Relaxed structures from a DFT study of interstitial Cr in MgAl2O4 (Fd-3m)

They can include metastable forms and reference structures, such as a clean host or a free molecule. Learned potentials proposed many of the starting structures, and made any amorphous part.

A periodic cell (Al24CrMg12O48, charge +4, atomic moments summing to 1.8 μB), relaxed in r2SCAN:
85
Lattice="-8.0847 -4.0424 4.0424 -4.0424 4.0424 8.0847 -4.0424 8.0847 -4.0424" pbc="T T T"
Al -4.078 6.06 -1.98
O -5.983 6.199 -1.874
O -9.982 4.125 -0.054
O -4.204 6.229 -0.056
O -6.214 8.032 -0.06
Al -2.059 2.005 -0.035
Al -8.065 4.005 0.023
Al -6.061 6.047 -0.008
O -3.971 1.875 0.086
O -6.197 4.209 0.136
O -8.007 6.183 0.129
Mg -7.052 0.995 1.04
Mg -11.266 4.979 1.188
O -10.244 1.932 1.927
O -2.125 1.911 1.855
Al -4.05 2.087 1.92
O -7.968 4.226 1.915
O -6.193 6.086 1.92
Mg -6.301 8.528 1.86
Al -2.042 0.004 1.961
Al -6.058 4.076 2.037
O -8.195 8.045 1.987
O -8.224 -0.118 2.118
O -3.945 0.161 2.067
O -5.954 2.17 2.139
O -4.153 3.935 2.148
Al -8.102 6.073 2.079
O -10.009 6.217 2.06
O -12.342 3.925 2.246
Mg -9.09 3.052 3.024
Mg -4.941 6.967 3.156
Mg -5.844 -1.822 3.641
O -8.05 -1.892 3.913
O -10.041 -0.141 3.925
O -4.138 1.988 3.892
O -5.925 3.942 3.936
O -8.22 6.246 3.923
O -10.002 8.021 3.922
Al -8.209 0.014 4.017
Cr -4.053 0.172 3.961
Al -6.152 2.097 4.019
O -6.212 8.227 4.024
O -5.957 0.087 4.127
O -7.981 1.869 4.1
Al -4.003 4.042 4.058
Al -12.061 4.065 4.071
Al -10.127 6.1 4.064
Al -8.133 8.141 4.12
O -10.219 4.176 4.159
O -12.021 5.967 4.151
O -7.991 10.044 4.195
Mg -7.088 5.077 5.04
Mg -11.129 1.02 5.053
Mg -11.16 9.149 5.074
O -7.969 0.102 5.885
O -6.202 1.915 5.896
O -3.936 4.122 5.943
O -12.205 4.199 5.944
Al -8.113 2.031 6.041
O -10.246 5.951 5.967
O -7.978 8.204 5.975
Al -6.114 0.054 6.112
O -8.2 3.936 6.126
Al -10.086 4.054 6.067
Al -12.11 6.141 6.096
Al -6.077 8.092 6.059
O -10.017 2.152 6.152
O -5.944 6.171 6.164
O -12.222 8.015 6.223
O -14.018 6.273 6.266
Mg -9.107 -1.022 7.048
Mg -5.067 3.008 7.035
Mg -9.13 7.084 7.083
O -8.197 2.144 7.939
O -10.013 3.934 7.951
Al -8.118 4.027 8.014
O -12.25 6.206 8.04
Al -10.082 2.011 8.083
Al -14.161 6.161 8.147
O -10.207 0.074 8.166
O -11.971 1.855 8.213
O -6.21 4.136 8.186
O -10.225 1.877 9.94
Al -10.113 -0.009 10.044
Al -12.14 1.991 10.064

A periodic cell (Al24CrMg12O48, charge +2, atomic moments summing to 3.5 μB), relaxed in r2SCAN:
85
Lattice="-8.0847 -4.0424 4.0424 -4.0424 4.0424 8.0847 -4.0424 8.0847 -4.0424" pbc="T T T"
Al -2.047 4.036 -2.004
Al -4.048 6.047 -1.995
Al -6.031 8.054 -2.022
O -5.968 6.18 -1.861
O -10.024 3.951 -0.078
O -4.165 6.172 -0.078
O -5.941 8.001 -0.062
Al -2.02 2.015 0.013
Al -8.119 4.036 0.03
Al -6.048 6.018 0.03
O -6.209 4.147 0.125
O -8.023 5.996 0.123
O -3.934 1.877 0.161
Cr -7.954 8.228 0.288
Mg -6.233 9.963 0.35
Mg -7.097 1.011 1.03
Mg -11.14 5.04 1.047
O -10.235 1.9 1.94
O -8.014 4.158 1.924
O -6.219 5.952 1.915
O -2.132 1.908 2.03
Al -4.084 2.063 2.007
Al -6.099 4.052 2.026
O -8.201 -0.136 2.135
O -3.933 0.111 2.117
O -5.967 2.138 2.144
O -4.18 3.939 2.127
Al -8.128 6.019 2.093
O -12.245 3.924 2.174
O -10.057 6.187 2.174
O -8.246 7.951 2.163
Mg -5.228 -1.185 2.899
Mg -9.134 3.043 3.04
Mg -5.108 7.105 3.013
O -4.153 2.173 3.94
O -5.988 3.95 3.928
O -8.196 -1.915 3.951
O -10 -0.129 3.966
Al -8.09 0.013 4.006
Al -6.116 2.073 4.04
Al -4.106 4.084 4.036
O -8.231 6.185 3.964
O -10.037 7.984 3.956
O -6.115 0.108 4.129
O -7.983 1.925 4.123
Al -12.103 4.012 4.081
Al -10.131 6.084 4.077
Al -8.097 8.095 4.078
O -10.24 4.185 4.172
O -12.169 5.975 4.181
O -6.2 8.187 4.185
O -8.004 9.993 4.191
Mg -11.127 1.01 5.062
Mg -7.098 5.066 5.061
Mg -11.124 9.1 5.098
O -7.926 0.184 5.876
O -6.18 1.934 5.937
O -3.975 4.149 5.941
Al -8.08 2.063 6.044
O -12.012 4.166 5.982
O -10.248 5.975 5.971
O -7.998 8.185 5.993
Al -6.095 0.023 6.114
Al -10.121 4.056 6.088
Al -14.189 8.073 6.123
O -9.991 2.123 6.177
O -8.212 3.944 6.186
Al -12.121 6.079 6.151
O -14.039 6.192 6.233
O -5.981 6.162 6.198
O -12.265 8.001 6.214
Mg -8.962 -0.879 6.911
Mg -5.052 3.014 7.079
Mg -9.105 7.062 7.11
Al -10.136 2.007 8.049
O -8.212 2.122 7.996
O -9.991 3.928 8.012
O -12.257 6.182 8.022
O -12.041 1.9 8.15
Al -8.097 4.027 8.081
Al -14.181 6.05 8.109
O -10.232 -0.044 8.177
O -6.2 4.142 8.246
O -10.3 1.825 9.902
Al -12.189 1.999 10.086

A periodic cell (Al24CrMg12O48, atomic moments summing to 3.2 μB), relaxed in r2SCAN:
85
Lattice="-8.0847 -4.0424 4.0424 -4.0424 4.0424 8.0847 -4.0424 8.0847 -4.0424" pbc="T T T"
Al -4.042 6.055 -2.04
O -5.939 6.175 -1.937
O -5.892 7.954 -0.178
O -9.978 3.938 -0.087
O -4.129 6.163 -0.135
Al -2.013 2.018 -0.012
Al -8.063 4.049 0.01
Al -6.043 6.068 -0.034
O -3.917 1.911 0.11
O -6.148 4.175 0.056
O -7.964 5.949 0.109
Mg -11.138 5.022 0.972
Mg -6.744 9.14 0.978
Mg -7.065 1.008 1.057
O -3.909 0.109 1.89
O -10.24 1.927 1.903
O -2.104 1.885 1.884
Al -5.982 4.104 1.937
O -7.926 4.167 1.905
O -6.086 5.936 1.855
Al -1.997 -0.013 1.979
Al -4.018 2.028 2.014
O -5.933 2.247 2.044
Al -8.014 6.065 2.035
O -8.259 -0.114 2.078
O -12.211 3.918 2.107
O -4.08 3.943 2.114
O -7.713 7.901 2.245
O -10.018 5.934 2.288
Al -10.528 7.669 2.369
Mg -5.049 -0.987 3.021
Mg -9.19 3.138 2.952
Mg -5.077 7.071 3.051
O -6.336 0.358 3.696
O -5.936 4.019 3.838
O -8.168 -1.868 3.933
O -10.018 -0.119 3.911
Al -6.349 2.229 3.861
O -4.028 2.166 3.908
Al -8.137 0.052 3.96
Al -12.107 4.021 4.028
Al -4.021 4.054 4.038
O -8.162 6.131 3.978
O -8.168 1.981 4.107
O -10.01 7.856 4.083
Al -8.022 8.059 4.056
O -7.987 9.974 4.133
O -10.24 4.106 4.241
Al -10.029 5.943 4.186
O -12.026 5.962 4.166
O -6.121 8.207 4.21
Mg -11.082 1.037 5.036
Cr -4.996 0.609 5.126
Mg -7.042 5.001 5.096
Mg -11.124 9.107 5.087
O -6.304 2.239 5.747
O -8.122 0.117 5.945
Al -8.128 2.089 6.035
O -12.063 4.17 5.968
O -3.922 4.166 5.965
O -10.229 5.917 6.029
O -7.968 8.186 5.952
Al -10.157 4.019 6.141
Al -12.108 6.09 6.109
Al -14.137 8.113 6.098
Al -6.075 8.08 6.061
O -10.023 2.14 6.22
O -8.267 3.981 6.199
O -13.985 6.232 6.223
O -5.95 6.15 6.185
O -12.22 7.995 6.197
Mg -5.064 3.008 7.024
Mg -9.205 -1.035 7.106
Mg -9.071 7.067 7.078
O -8.169 2.128 7.957
O -10.002 3.917 8.029
O -12.212 6.188 8.011
Al -10.1 2.02 8.114
Al -8.078 4.051 8.086
Al -14.129 6.061 8.106
O -10.195 0.128 8.237
O -12.01 1.912 8.199
O -6.152 4.146 8.171
O -10.208 1.918 10.015
Al -12.13 2.032 10.097

A periodic cell (Al24CrMg12O48, charge -2, atomic moments summing to 1.7 μB), relaxed in r2SCAN:
85
Lattice="-8.0847 -4.0424 4.0424 -4.0424 4.0424 8.0847 -4.0424 8.0847 -4.0424" pbc="T T T"
Al -6.04 8.019 -2.078
Al -2.041 4.056 -2.006
Al -4.023 6.032 -2.049
O -5.907 6.112 -1.998
O -4.111 6.123 -0.151
O -5.938 7.837 -0.241
O -7.843 5.888 -0.057
Al -5.996 5.984 -0.092
Al -2.008 2.015 -0.018
O -9.961 4.007 -0.029
Al -8.056 4.057 0.012
O -6.124 4.079 0.043
O -3.913 1.908 0.095
Mg -6.516 9.294 0.816
Mg -7.07 0.995 1.05
Mg -11.214 5.014 0.986
Cr -8.822 8.651 1.345
O -6.011 5.838 1.785
Al -7.922 6.303 1.848
O -3.918 0.096 1.877
O -2.1 1.88 1.901
Al -6.014 4.056 1.936
O -7.953 4.236 1.879
O -10.204 1.947 1.976
Al -4.012 2.009 2.016
O -8.228 -0.11 2.119
O -5.932 2.2 2.065
O -12.248 3.864 2.109
O -4.074 3.898 2.125
O -7.093 7.961 2.143
Al -10.406 7.704 2.423
O -10.669 5.96 2.484
Mg -9.148 3.183 2.978
Mg -5.23 7.123 2.983
Mg -5.031 -0.977 3.118
O -6.264 0.319 3.847
O -5.94 4.006 3.839
Al -7.971 8.206 3.789
O -8.193 -1.879 3.912
O -10.012 -0.121 3.926
O -4.094 2.13 3.936
Al -6.212 2.156 3.925
O -8.228 6.226 3.854
Al -8.09 0.059 3.993
Al -12.162 3.992 4.033
Al -4.028 4.059 4.031
O -8.097 2.003 4.084
O -10.279 4.121 4.24
Al -10.083 5.971 4.175
O -10.448 7.729 4.209
O -7.891 10.089 4.192
O -12.472 5.8 4.348
O -6.063 8.263 4.285
Mg -7.087 5.07 5.005
Mg -11.094 1.017 5.057
Mg -11.231 9.132 5.134
O -6.265 2.219 5.76
O -8.053 0.186 5.904
O -7.968 8.192 5.907
Al -8.091 2.09 6.01
O -12.043 4.097 6.026
O -3.927 4.188 5.958
O -10.28 5.883 6.021
Al -10.182 4.005 6.13
Al -12.175 6.06 6.147
Al -14.146 8.126 6.134
O -10.005 2.134 6.199
O -8.26 4.002 6.161
O -5.971 6.16 6.165
O -12.268 7.97 6.23
O -14.05 6.291 6.335
Mg -5.03 2.95 7.026
Mg -9.067 7.047 6.995
Mg -9.04 -1.027 7.066
O -8.182 2.157 7.939
O -9.998 3.923 8.015
O -12.212 6.2 8.046
Al -10.107 2.022 8.096
Al -8.082 4.051 8.065
O -10.193 0.112 8.215
O -12.03 1.928 8.179
O -6.152 4.14 8.155
Al -14.109 6.11 8.174
O -10.201 1.937 10.006
Al -12.143 2.046 10.085

A periodic cell (Al24CrMg12O48, charge -4, atomic moments summing to 1.6 μB), relaxed in r2SCAN:
85
Lattice="-8.0847 -4.0424 4.0424 -4.0424 4.0424 8.0847 -4.0424 8.0847 -4.0424" pbc="T T T"
Al -6.054 8.008 -2.052
O -5.914 6.104 -1.986
Al -4.003 6.064 -1.982
O -6.033 7.79 -0.225
O -9.892 4.028 -0.052
Al -6.04 5.98 -0.076
O -4.123 6.163 -0.097
Al -1.983 2.012 0
Al -8.009 4.045 -0.005
O -6.093 4.09 0.023
O -7.881 5.863 0.014
O -3.888 1.901 0.1
Mg -11.226 4.914 0.95
Mg -6.577 9.266 0.871
Mg -7.052 1.011 1.081
O -5.999 5.85 1.784
O -3.913 0.108 1.879
O -2.072 1.894 1.909
Al -5.986 4.084 1.918
O -7.868 4.154 1.855
Al -8.093 6.294 1.894
O -10.154 1.998 2.017
Al -3.98 2.025 2.025
O -5.884 2.235 2.031
O -8.249 -0.112 2.088
Al -10.133 0.038 2.05
O -4.032 3.917 2.115
O -12.268 3.926 2.2
O -7.175 7.922 2.167
O -10.126 5.681 2.294
Al -10.437 7.553 2.281
Mg -9.182 3.329 2.972
Mg -5.309 7.135 3.022
Mg -5.011 -0.932 3.201
O -6.325 0.409 3.732
Al -8.106 8.397 3.72
O -5.891 4.036 3.808
O -8.162 -1.882 3.918
O -9.986 -0.126 3.928
Al -6.246 2.208 3.883
O -4.068 2.163 3.927
O -8.159 6.052 3.889
O -11.141 7.321 3.871
Al -8.112 0.105 3.95
O -8.151 2.069 4.049
Al -4.001 4.071 4.034
Al -12.24 3.973 4.112
Al -9.964 5.961 4.133
O -10.353 4.142 4.294
O -6.133 8.32 4.302
O -7.813 10.28 4.303
O -12.732 5.668 4.4
Mg -10.955 8.941 4.91
Mg -11.066 1.03 5.041
Mg -7.024 4.988 5.063
Cr -4.856 0.644 5.395
O -6.333 2.349 5.686
O -8.101 0.164 5.796
Al -8.102 2.084 5.989
O -3.91 4.204 5.97
O -10.285 5.93 5.984
O -12.052 4.1 6.111
Al -12.197 6.067 6.117
Al -14.101 8.15 6.138
O -7.894 8.271 6.13
O -10.004 2.145 6.22
Al -10.199 4.025 6.16
O -8.293 4.021 6.19
O -5.952 6.156 6.18
O -12.201 7.986 6.191
O -14.054 6.314 6.369
Mg -5.004 2.852 6.995
Mg -9.035 7.04 6.997
Mg -8.989 -0.998 7.167
O -8.145 2.128 7.934
O -9.98 3.932 8.041
O -12.182 6.192 8.03
Al -10.077 2.034 8.124
Al -8.052 4.031 8.081
O -10.184 0.146 8.235
O -12.021 1.946 8.19
O -6.125 4.129 8.163
Al -14.079 6.149 8.208
O -10.185 1.968 10.028
Al -12.126 2.044 10.089

A periodic cell (Al24CrMg12O48, charge +6), relaxed in r2SCAN:
85
Lattice="-8.0847 -4.0424 4.0424 -4.0424 4.0424 8.0847 -4.0424 8.0847 -4.0424" pbc="T T T"
Al -3.962 6.076 -2.058
Al -5.989 8.074 -2.088
O -5.837 6.202 -1.905
O -9.868 3.929 -0.183
Al -2.023 1.99 -0.078
O -7.953 5.991 -0.057
O -4.038 6.196 -0.128
O -5.885 8.019 -0.13
Al -8.002 4.015 -0.003
Al -5.911 6.072 -0.013
O -3.975 1.873 0.06
O -6.134 4.183 0.096
Mg -11.063 4.998 0.913
Mg -7.024 0.993 0.956
Mg -7.045 9.092 1.004
O -2.231 1.798 1.791
Al -7.959 6.084 1.834
O -3.926 -0.079 1.87
O -10.141 1.898 1.854
O -7.948 4.223 1.88
O -6.127 5.987 1.866
Al -4.076 1.985 1.973
Al -6.007 4.034 2.001
O -8.123 -0.143 2.073
O -5.96 2.094 2.131
O -4.112 3.896 2.118
O -12.158 3.987 2.128
O -9.955 6.128 2.205
O -8.195 7.915 2.15
Mg -8.967 2.944 2.935
Mg -4.958 7.059 3.003
Mg -5.261 -0.846 3.078
O -8.149 -1.923 3.916
O -9.953 -0.148 3.915
Al -8.1 -0.028 3.932
O -4.141 2.083 3.902
O -5.949 3.917 3.894
Al -6.059 2.033 4.038
Al -12.138 4.006 3.986
Al -4.054 3.998 4.006
O -10.14 4.234 4.034
Cr -9.875 5.949 4.016
O -8.191 6.156 3.995
O -9.994 7.926 3.957
Al -7.99 8.211 4.038
O -11.905 6.169 4.11
Al -11.816 8.202 4.143
O -6.112 8.189 4.083
O -7.896 10.038 4.108
O -7.988 1.848 4.186
O -6.265 0.11 4.259
Mg -11.07 0.968 5.03
Mg -6.957 4.964 5.124
O -10.115 5.961 5.815
O -3.863 4.122 5.891
O -11.887 4.19 5.851
O -7.909 8.195 5.89
Mg -11.736 9.987 5.937
O -6.151 1.922 5.953
Al -8.045 2.015 6.036
Al -12.103 6.047 6.049
Al -14.148 8.043 6.042
O -12.087 8.015 5.972
Al -6.009 0.073 6.05
Al -10.052 3.935 6.134
O -13.946 6.168 6.125
O -5.899 6.167 6.131
O -9.938 2.084 6.165
O -8.188 3.889 6.157
O -7.899 0.072 6.284
Mg -9.27 -1.213 6.858
Mg -5.015 3.037 7.054
Mg -9.033 7.154 7.057
O -12.12 6.194 7.887
O -8.1 1.955 8.027
O -9.939 3.867 7.966
Al -8.042 4.062 8.049
Al -14.069 6.058 8.048
Al -10.092 1.976 8.058
O -6.168 4.129 8.129
O -9.944 0.054 8.172
O -11.934 1.843 8.155
O -10.077 1.87 9.968
Al -12.089 1.99 10.067
Al -14.088 4.022 10.052

A periodic cell (Al24CrMg12O48, charge +6, atomic moments summing to 1.8 μB), relaxed in r2SCAN:
85
Lattice="-8.0847 -4.0424 4.0424 -4.0424 4.0424 8.0847 -4.0424 8.0847 -4.0424" pbc="T T T"
Al -3.953 6.078 -2.053
Al -5.973 8.079 -2.091
O -5.833 6.202 -1.904
O -9.87 3.938 -0.182
Al -2.022 1.991 -0.082
O -7.937 5.986 -0.065
O -4.045 6.184 -0.131
O -5.868 8.009 -0.15
Al -8.002 4.014 0.004
Al -5.915 6.057 0.002
O -3.971 1.866 0.061
O -6.129 4.171 0.094
Mg -11.042 5.019 0.933
Mg -7.026 0.99 0.951
Mg -7.029 9.085 1.009
O -2.223 1.803 1.787
Al -7.991 6.082 1.846
O -3.915 -0.079 1.865
O -10.138 1.905 1.859
O -7.938 4.208 1.882
O -6.136 5.98 1.871
Al -4.076 1.98 1.972
Al -6.019 4.032 1.997
Al -10.043 8.114 2.002
O -8.132 -0.144 2.077
O -5.953 2.086 2.13
O -4.111 3.891 2.116
O -12.159 3.989 2.123
O -9.917 6.151 2.133
O -8.171 7.938 2.14
Mg -9.002 2.984 2.962
Mg -4.977 7.063 3.003
Mg -5.245 -0.854 3.09
O -8.154 -1.917 3.911
O -9.956 -0.151 3.909
Al -8.098 -0.016 3.944
O -4.126 2.078 3.899
O -5.935 3.905 3.895
O -9.984 7.96 3.946
Al -6.061 2.025 4.039
Al -12.097 3.999 3.996
Al -4.034 3.996 4.005
Cr -9.882 5.985 4.029
O -8.186 6.181 3.99
Al -8.012 8.206 4.028
O -10.16 4.199 4.091
O -11.896 6.191 4.112
Al -11.788 8.199 4.14
O -6.123 8.202 4.101
O -7.896 10.042 4.117
O -6.265 0.119 4.244
O -7.994 1.855 4.177
Mg -11.07 0.975 5.034
Mg -6.979 4.97 5.1
O -6.146 1.906 5.947
O -3.861 4.129 5.893
O -11.941 4.176 5.866
O -10.129 5.895 5.884
O -7.916 8.201 5.895
Mg -11.737 9.98 5.938
Al -8.046 2.008 6.033
Al -14.134 8.046 6.043
O -12.096 8.021 5.968
Al -10.064 3.965 6.09
Al -12.082 6.036 6.059
O -13.945 6.173 6.125
O -5.911 6.164 6.129
O -9.941 2.089 6.163
O -8.168 3.871 6.164
O -7.914 0.077 6.269
Mg -9.268 -1.214 6.873
Mg -5.013 3.027 7.042
Mg -9.055 7.127 7.035
O -12.13 6.196 7.9
O -8.098 1.948 8.029
Al -10.096 1.985 8.046
O -9.94 3.861 7.958
Al -8.053 4.051 8.037
Al -14.062 6.072 8.05
O -6.167 4.131 8.131
O -9.98 0.06 8.168
O -11.945 1.847 8.155
O -10.081 1.878 9.967
Al -12.085 1.994 10.065
Al -14.095 4.03 10.053

A periodic cell (Al24CrMg12O48, charge -3, atomic moments summing to 3.7 μB), relaxed in r2SCAN:
85
Lattice="-8.0847 -4.0424 4.0424 -4.0424 4.0424 8.0847 -4.0424 8.0847 -4.0424" pbc="T T T"
Al -6.021 8.029 -2.101
O -5.879 6.123 -2.027
Al -3.994 6.059 -2.04
O -6.018 7.801 -0.251
O -4.118 6.153 -0.157
Al -8.039 4.022 -0.056
O -7.858 5.853 -0.095
Al -6.019 5.977 -0.13
Al -1.963 1.998 -0.006
O -9.962 4.014 -0.034
O -6.076 4.079 -0.042
O -3.902 1.915 0.075
Mg -6.569 9.237 0.877
Mg -7.101 1.041 1.058
Cr -8.915 8.368 1.125
Mg -10.93 5.267 1.23
O -6.049 5.852 1.745
O -7.794 4.05 1.792
O -3.916 0.104 1.864
O -2.096 1.87 1.878
Al -5.927 4.034 1.855
Al -7.989 6.018 1.948
O -10.18 1.963 1.95
Al -3.981 2.006 1.995
O -5.866 2.173 2.031
O -8.198 -0.124 2.122
Al -10.054 0.003 2.061
O -12.207 3.924 2.105
O -4.015 3.898 2.066
O -7.454 7.907 2.271
Al -10.587 8.05 2.68
O -11.164 6.392 2.844
Mg -9.148 3.264 2.921
Mg -5.031 -1.041 2.987
Mg -5.205 7.012 3.038
O -5.843 4.041 3.716
O -6.266 0.325 3.809
O -9.976 -0.132 3.915
O -4.073 2.112 3.925
Al -6.207 2.209 3.892
O -8.125 -1.873 3.966
Al -8.09 0.079 3.999
O -8.102 2.045 4.001
Al -12.222 4.019 4.036
Al -3.99 4.042 4.004
O -7.996 6.048 4.002
Al -9.878 5.955 4.067
Al -7.903 8.042 4.079
O -10.339 4.153 4.198
O -7.926 9.97 4.188
O -9.72 7.783 4.342
O -6.031 8.225 4.286
O -12.782 5.724 4.423
Mg -11.055 1.03 5.005
Mg -11.115 9.09 5.017
Mg -6.911 4.798 5.149
O -6.406 2.648 5.659
O -8.185 0.338 5.835
O -10.368 5.9 5.93
Al -8.157 2.185 5.984
O -12.107 4.067 6.036
O -3.936 4.153 5.951
O -7.84 8.189 6.019
Al -10.258 4.045 6.127
Al -12.242 6.028 6.106
O -12.263 7.95 6.13
Al -14.168 8.108 6.123
O -10.063 2.192 6.184
O -8.391 4.079 6.195
O -5.91 6.126 6.193
O -14.136 6.279 6.373
Mg -9.058 6.992 6.904
Mg -5.072 2.888 7.027
Mg -9.02 -1.061 7.057
O -8.259 2.217 7.977
O -10.066 3.955 8.029
O -12.231 6.182 7.983
Al -10.131 2.034 8.084
Al -8.125 4.079 8.073
O -6.162 4.135 8.147
O -10.198 0.118 8.191
O -12.023 1.909 8.192
Al -14.14 6.12 8.173
O -10.224 1.907 9.992
Al -12.116 2.011 10.127

A periodic cell (Al24CrMg12O48, charge -1, atomic moments summing to 2.5 μB), relaxed in r2SCAN:
85
Lattice="-8.0847 -4.0424 4.0424 -4.0424 4.0424 8.0847 -4.0424 8.0847 -4.0424" pbc="T T T"
Al -6.045 8.047 -2.059
O -5.907 6.144 -1.972
Al -4.031 6.054 -2.046
O -5.898 7.91 -0.19
O -9.968 3.964 -0.078
O -7.835 5.87 -0.083
Al -6.001 6.021 -0.074
O -4.112 6.148 -0.142
Al -2.014 2.015 -0.007
Al -8.042 4.044 -0.007
O -3.914 1.908 0.118
O -6.107 4.115 0.074
Mg -6.652 9.246 0.889
Mg -11.185 5.007 0.958
Mg -7.06 1.006 1.073
O -6.082 5.931 1.816
O -3.919 0.102 1.891
O -10.226 1.947 1.93
O -2.111 1.887 1.907
O -7.966 4.242 1.87
Al -8.004 6.244 1.85
Al -10.113 0.008 2.041
Al -4.032 2.025 2.023
Al -6.024 4.102 1.954
O -8.247 -0.113 2.102
O -5.945 2.238 2.077
O -12.238 3.887 2.103
O -4.092 3.938 2.131
Al -10.451 7.639 2.303
O -7.475 8.073 2.265
O -10.492 5.896 2.451
Mg -9.162 3.177 2.964
Mg -5.143 7.088 3.039
Mg -5.038 -1.032 3.059
O -6.313 0.332 3.752
O -8.193 -1.872 3.919
O -10.018 -0.114 3.927
Al -6.255 2.193 3.938
O -4.088 2.155 3.93
O -5.95 4.026 3.856
O -8.213 6.182 3.872
Al -8.122 0.064 3.973
Al -12.12 4.02 4.034
Al -4.032 4.061 4.038
Al -8.015 8.091 4.02
O -8.123 2 4.106
O -10.032 7.88 4.07
O -7.969 9.996 4.15
Al -10.087 5.968 4.184
O -10.252 4.105 4.265
O -12.206 5.91 4.289
O -6.092 8.22 4.268
Mg -7.095 5.055 5.041
Cr -4.87 0.421 5.094
Mg -11.09 1.033 5.056
Mg -11.135 9.101 5.088
O -6.282 2.209 5.794
O -8.069 0.146 5.925
O -7.961 8.181 5.946
Al -8.101 2.087 6.036
O -12.053 4.134 6.014
O -3.924 4.172 5.961
O -10.241 5.919 6.023
Al -10.164 4.012 6.143
Al -12.137 6.063 6.139
Al -14.131 8.113 6.106
O -10.007 2.131 6.222
O -8.26 3.994 6.194
O -5.97 6.155 6.179
O -12.22 7.963 6.183
O -14.006 6.257 6.278
Mg -5.054 3 7.026
Mg -9.125 -1.026 7.077
Mg -9.058 7.05 7.06
O -8.176 2.132 7.965
O -10.001 3.921 8.028
O -12.208 6.188 8.031
Al -10.102 2.017 8.108
Al -8.079 4.046 8.088
Al -14.129 6.072 8.129
O -10.2 0.107 8.222
O -12.022 1.918 8.192
O -6.155 4.148 8.175
O -10.213 1.915 10.002
Al -12.142 2.035 10.094

A periodic cell (Al24CrMg12O48, charge -1, atomic moments summing to 3.8 μB), relaxed in r2SCAN:
85
Lattice="-8.0847 -4.0424 4.0424 -4.0424 4.0424 8.0847 -4.0424 8.0847 -4.0424" pbc="T T T"
Al -6.033 8.063 -2.071
Al -4.039 6.043 -2.045
O -5.935 6.163 -1.945
O -5.883 7.928 -0.187
O -9.971 3.936 -0.066
O -4.122 6.156 -0.149
Al -2.008 1.983 -0.023
Al -8.053 4.041 0.017
O -6.137 4.16 0.033
Al -6.041 6.05 -0.049
O -3.909 1.896 0.12
O -7.955 5.934 0.115
Mg -11.135 5.041 0.981
Mg -7.068 0.981 1.125
Mg -6.713 9.035 1.073
O -2.056 1.869 1.846
O -6.047 5.909 1.827
O -3.901 0.104 1.902
O -10.244 1.916 1.919
O -7.913 4.149 1.913
Al -5.929 4.1 1.906
Al -3.969 2.026 2.023
O -5.903 2.262 2.017
Al -7.991 6.042 2.047
O -8.313 -0.15 2.065
O -12.201 3.912 2.107
O -4.039 3.94 2.091
O -10.008 5.983 2.269
Al -10.417 7.771 2.299
O -7.679 7.808 2.277
Mg -9.242 3.173 2.933
Mg -5.058 -0.942 3.099
Mg -5.108 7.049 3.068
O -6.421 0.38 3.589
Al -6.498 2.264 3.786
O -5.903 4.021 3.781
O -8.176 -1.887 3.924
O -10.034 -0.148 3.908
O -3.782 2.195 3.865
Al -8.163 0.028 3.961
Al -12.117 4.024 4.031
Al -3.98 4.037 4.028
O -8.166 6.071 4.015
Al -8.021 8.04 4.043
O -8.268 1.985 4.095
O -10.006 7.839 4.081
O -10.266 4.114 4.247
O -12.045 5.946 4.181
Al -10.043 5.955 4.178
O -6.123 8.203 4.226
O -7.97 9.972 4.158
Mg -11.065 1.045 5.02
Cr -4.99 1.027 5.039
Mg -7.026 4.893 5.12
Mg -11.126 9.096 5.073
O -6.425 2.473 5.708
O -8.107 0.122 5.943
Al -8.172 2.104 6.05
O -12.09 4.155 5.984
O -3.908 4.162 5.964
O -10.26 5.917 6.034
O -7.975 8.166 5.951
Al -12.116 6.085 6.118
Al -14.131 8.117 6.11
Al -6.098 8.051 6.06
O -10.048 2.143 6.236
Al -10.195 4.026 6.166
O -8.345 4.015 6.23
O -5.967 6.109 6.182
O -12.217 7.991 6.209
O -13.971 6.229 6.25
Mg -5.054 2.969 7.014
Mg -9.199 -1.044 7.115
Mg -9.065 7.03 7.07
O -8.18 2.138 7.968
O -12.204 6.177 8.037
Al -10.1 2.032 8.143
O -10.029 3.917 8.061
Al -8.094 4.045 8.101
Al -14.126 6.054 8.127
O -12.009 1.899 8.205
O -6.155 4.116 8.165
O -10.152 0.166 8.251
O -10.205 1.931 10.046
Al -12.137 2.015 10.097
